Relaxed structures: InAl5N6

Shear strain was applied to InAl5N6 between [1-100] and [11-20]. The strain is the decrease of the right angle between them, in hundredths of a radian. Indices refer to the conventional cell of the ordered crystal (P3m1). Only the atoms relaxed in the strained cells.

InAl5N6 (P3m1), +1.8% shear strain between [1-100] and [11-20], relaxed in PBEsol (VASP):
12
Lattice="2.7636 1.6121 0 -2.7351 1.5626 0 0 0 15.4561" pbc="T T T"
Al 0.931 1.591 0.209
N 0.931 1.585 2.106
Al 0 0.001 2.683
N 0 0.009 4.578
Al 0.931 1.593 5.156
N 0.931 1.587 7.051
Al 0 0.003 7.63
N 0 0.01 9.525
Al 0.931 1.595 10.099
N 0.931 1.584 11.975
In 0 0.007 12.913
N 0 0.007 15.102

InAl5N6 (P3m1), +3.6% shear strain between [1-100] and [11-20], relaxed in PBEsol (VASP):
12
Lattice="2.7779 1.6368 0 -2.7208 1.5379 0 0 0 15.4561" pbc="T T T"
Al 0.945 1.596 0.209
N 0.946 1.583 2.106
Al 0 0.003 2.683
N -0.001 0.018 4.578
Al 0.945 1.599 5.156
N 0.945 1.586 7.051
Al 0 0.006 7.63
N -0.001 0.021 9.525
Al 0.945 1.602 10.099
N 0.946 1.58 11.975
In 0 0.014 12.912
N 0 0.015 15.101

InAl5N6 (P3m1), +5.4% shear strain between [1-100] and [11-20], relaxed in PBEsol (VASP):
12
Lattice="2.7922 1.6616 0 -2.7065 1.5131 0 0 0 15.4561" pbc="T T T"
Al 0.96 1.6 0.209
N 0.961 1.581 2.106
Al 0 0.004 2.683
N -0.002 0.026 4.578
Al 0.959 1.604 5.157
N 0.96 1.586 7.051
Al 0 0.009 7.63
N -0.002 0.031 9.525
Al 0.959 1.61 10.1
N 0.962 1.577 11.975
In 0 0.022 12.912
N -0.001 0.022 15.101
